Relaxed structures: Sc5AsTe5

One point defect at a time was put into Sc5AsTe5: Te-on-Sc antisite (site 1 of 3); Sc vacancy (site 3 of 3); Te vacancy (site 3 of 3). The perfect cell has 33 atoms. Its lattice was held, and the atoms relaxed.

Sc5AsTe5 (C2/m), relaxed in PBEsol:
{"group": "C2/m", "cell": {"a": 12.711, "b": 5.723, "c": 8.04, "beta": 108.75}, "sites": [["As", "2b", 0, 0.5, 0], ["Sc", "2a", 0, 0, 0], ["Sc", "4i", 0.1547, 0.5, 0.3144], ["Sc", "4i", 0.1589, 0.5, 0.8442], ["Te", "2d", 0, 0.5, 0.5], ["Te", "4i", 0.1615, 0, 0.8199], ["Te", "4i", 0.1696, 0, 0.3377]]}

A neutral Te-on-Sc antisite (site 1 of 3) in Sc5AsTe5 (C2/m), 33-atom cell, relaxed in r2SCAN:
33
Lattice="-3.8467 -2.9028 -7.7403 2.6214 5.8056 -7.7325 6.4681 -8.7084 0.0078" pbc="T T T"
Sc 2.434 -3.053 -14.088
Sc -0.064 -0.026 -13.057
Te 0.225 2.797 -12.773
Te 3.93 -3.058 -11.637
Te 1.405 -0.063 -10.395
Te 1.297 -5.885 -10.324
Sc 1.547 -2.966 -10.22
Sc 1.483 2.912 -10.155
Te 5.221 -5.925 -9.062
Te -0.992 -3.115 -9.087
Sc -1.186 -0.175 -9.116
Te 5.164 -0.094 -9.087
Sc 5.101 -2.985 -8.99
Te 3.055 -10.258 -8.053
Sc 2.694 -5.487 -7.735
As 2.652 -2.831 -7.72
Sc 2.609 -0.07 -7.738
As 2.627 2.755 -7.724
As 1.992 -8.008 -7.457
Sc 6.66 -5.854 -6.516
Te 0.015 -5.84 -6.386
Sc 0.208 -2.957 -6.445
Te 6.472 -2.982 -6.447
Te 0.004 -0.056 -6.447
Sc 3.682 -8.843 -5.484
Sc 3.83 -2.972 -5.263
Te 3.998 -5.863 -5.119
Te 3.751 -0.043 -5.037
Te 1.305 2.885 -3.882
Te 1.347 -2.944 -3.829
Te 4.96 -8.773 -2.825
Sc 5.334 -5.898 -2.311
Sc 2.429 -3.024 -1.197

A neutral Te-on-Sc antisite (site 1 of 3) in Sc5AsTe5 (C2/m), 33-atom cell, relaxed in PBEsol:
33
Lattice="-3.7709 -2.8613 -7.6135 2.5846 5.7226 -7.6132 6.3555 -8.584 0.0003" pbc="T T T"
Sc 2.486 -3.005 -13.954
Sc -0.021 -0.053 -12.819
Te 0.194 2.737 -12.558
Te 3.899 -2.973 -11.477
Te 1.321 -5.789 -10.18
Te 1.28 -0.046 -10.168
Sc 1.538 -2.901 -10.085
Sc 1.488 2.852 -9.982
Te 5.138 -5.802 -9.001
Te -1.01 -3.052 -8.986
Te 5.07 -0.082 -9.013
Sc 5.045 -2.926 -8.833
Sc -1.376 -0.109 -8.832
Te 2.903 -10.3 -7.887
Sc 2.689 -5.366 -7.635
As 2.609 -2.746 -7.608
Sc 2.58 -0.024 -7.614
As 2.6 2.769 -7.586
As 2.118 -7.891 -7.442
Sc 6.511 -5.772 -6.433
Sc 0.186 -2.927 -6.366
Te 6.402 -2.958 -6.295
Te 0.029 -0.058 -6.284
Te 0.085 -5.769 -6.229
Sc 3.647 -8.745 -5.426
Sc 3.776 -2.93 -5.186
Te 3.893 -5.8 -5.026
Te 3.727 -0.051 -4.969
Te 1.337 -2.91 -3.772
Te 1.278 2.799 -3.815
Te 4.912 -8.665 -2.806
Sc 5.225 -5.83 -2.312
Sc 2.432 -2.967 -1.149

A neutral Sc vacancy (site 3 of 3) in Sc5AsTe5 (C2/m), 33-atom cell, relaxed in r2SCAN:
32
Lattice="-3.8467 -2.9028 -7.7403 2.6214 5.8056 -7.7325 6.4681 -8.7084 0.0078" pbc="T T T"
Sc 2.808 -2.9 -14.236
Sc -0.021 0.041 -12.957
Te 0.113 2.909 -12.924
Te 3.924 -2.891 -11.603
Te 1.252 -5.806 -10.313
Te 1.276 0.024 -10.301
Sc 1.435 -2.858 -10.187
Te 5.236 -5.806 -9.058
Te -1.254 -2.898 -9.063
Te 5.201 -0.006 -9.055
Sc 5.1 -2.939 -8.987
Sc -1.377 0.033 -8.981
Sc 2.664 -5.805 -7.755
Sc 2.603 0.069 -7.753
As 2.634 -8.715 -7.728
As 2.627 -2.894 -7.739
As 2.647 2.898 -7.668
Sc 2.613 5.738 -7.748
Te 0.03 -5.811 -6.454
Sc 6.674 -5.804 -6.526
Sc 0.177 -2.907 -6.466
Te 6.489 -2.902 -6.391
Te 0.034 0.005 -6.401
Sc 3.748 -2.908 -5.257
Sc 3.807 -8.742 -5.246
Te 3.983 -5.818 -5.151
Te 3.973 0.009 -5.156
Te 7.766 -5.811 -3.855
Te 1.288 -2.908 -3.891
Te 5.115 -8.731 -2.575
Sc 5.284 -5.854 -2.427
Sc 2.369 -2.901 -1.28

A neutral Sc vacancy (site 3 of 3) in Sc5AsTe5 (C2/m), 33-atom cell, relaxed in PBEsol:
32
Lattice="-3.7709 -2.8613 -7.6135 2.5846 5.7226 -7.6132 6.3555 -8.584 0.0003" pbc="T T T"
Sc 2.742 -2.861 -14.032
Sc -0.004 0.035 -12.785
Te 0.11 2.864 -12.667
Te 3.867 -2.845 -11.422
Te 1.282 -5.723 -10.174
Te 1.29 0.061 -10.169
Sc 1.412 -2.804 -10.029
Te 5.173 -5.723 -8.985
Te -1.251 -2.853 -8.967
Te 5.098 -0.009 -8.974
Sc 5.044 -2.895 -8.822
Sc -1.315 0.032 -8.816
As 2.597 -8.592 -7.607
Sc 2.639 -5.724 -7.642
As 2.589 -2.852 -7.618
Sc 2.565 0.054 -7.636
As 2.587 2.859 -7.605
Sc 2.575 5.673 -7.613
Sc 6.539 -5.72 -6.444
Sc 0.155 -2.865 -6.387
Te 0.072 -5.729 -6.304
Te 6.4 -2.86 -6.233
Te 0.068 0.005 -6.244
Sc 3.755 -8.617 -5.166
Sc 3.683 -2.865 -5.165
Te 3.885 -5.736 -5.051
Te 3.869 0.01 -5.058
Te 1.23 -2.866 -3.809
Te 1.285 2.851 -3.805
Te 5.061 -8.645 -2.551
Sc 5.191 -5.782 -2.401
Sc 2.372 -2.859 -1.244

A neutral Te vacancy (site 3 of 3) in Sc5AsTe5 (C2/m), 33-atom cell, relaxed in r2SCAN:
32
Lattice="-3.8467 -2.9028 -7.7403 2.6214 5.8056 -7.7325 6.4681 -8.7084 0.0078" pbc="T T T"
Sc 2.817 -2.885 -14.241
Sc -0.039 -0.044 -13.027
Te 3.956 -8.642 -11.603
Te 3.956 -2.967 -11.609
Te 1.263 -5.805 -10.328
Te 1.27 0.033 -10.345
Sc 1.462 -2.892 -10.18
Sc 1.489 2.899 -10.063
Te 5.222 -5.808 -9.077
Te -1.255 -2.898 -9.06
Te 5.214 -0.001 -9.066
Sc -1.42 -0.001 -8.953
Sc 5.048 -2.905 -8.95
As 2.625 -8.734 -7.727
Sc 2.607 -5.795 -7.75
As 2.613 -2.902 -7.732
Sc 2.613 -0.02 -7.74
As 2.638 2.927 -7.695
Sc 6.66 -5.821 -6.484
Sc 0.212 -2.904 -6.538
Te 0.022 -5.784 -6.403
Te 6.51 -2.902 -6.389
Te 0.024 -0.023 -6.39
Sc 3.799 -8.668 -5.302
Sc 3.782 -2.903 -5.288
Te 3.964 -5.816 -5.153
Te 3.966 0.008 -5.15
Te 1.265 -2.905 -3.879
Te 5.118 -8.738 -2.605
Sc 5.308 -5.811 -2.437
Sc 2.421 -2.898 -1.236
Sc 6.45 -8.699 -0.037

A neutral Te vacancy (site 3 of 3) in Sc5AsTe5 (C2/m), 33-atom cell, relaxed in PBEsol:
32
Lattice="-3.7709 -2.8613 -7.6135 2.5846 5.7226 -7.6132 6.3555 -8.584 0.0003" pbc="T T T"
Sc 2.749 -2.844 -14.04
Sc -0.026 -0.036 -12.819
Te 3.893 -8.542 -11.42
Te 3.895 -2.902 -11.425
Te 1.291 -5.721 -10.19
Te 1.292 0.03 -10.203
Sc 1.437 -2.85 -10.024
Sc 1.451 2.857 -9.923
Te 5.107 -5.726 -9
Te -1.25 -2.858 -8.974
Te 5.103 -0.001 -8.984
Sc 5.01 -2.864 -8.789
Sc -1.35 -0.004 -8.782
As 2.586 -8.607 -7.605
Sc 2.572 -5.72 -7.63
As 2.582 -2.861 -7.615
Sc 2.576 -0.011 -7.622
As 2.593 2.881 -7.585
Sc 0.2 -2.862 -6.461
Sc 6.515 -5.737 -6.414
Te 0.056 -5.702 -6.245
Te 6.436 -2.86 -6.231
Te 0.06 -0.021 -6.23
Sc 3.741 -8.551 -5.213
Sc 3.737 -2.863 -5.208
Te 3.864 -5.737 -5.052
Te 3.866 0.011 -5.05
Te 1.251 -2.864 -3.818
Te 5.07 -8.609 -2.586
Sc 5.204 -5.726 -2.403
Sc 2.414 -2.855 -1.193
Sc 6.333 -8.578 -0.039
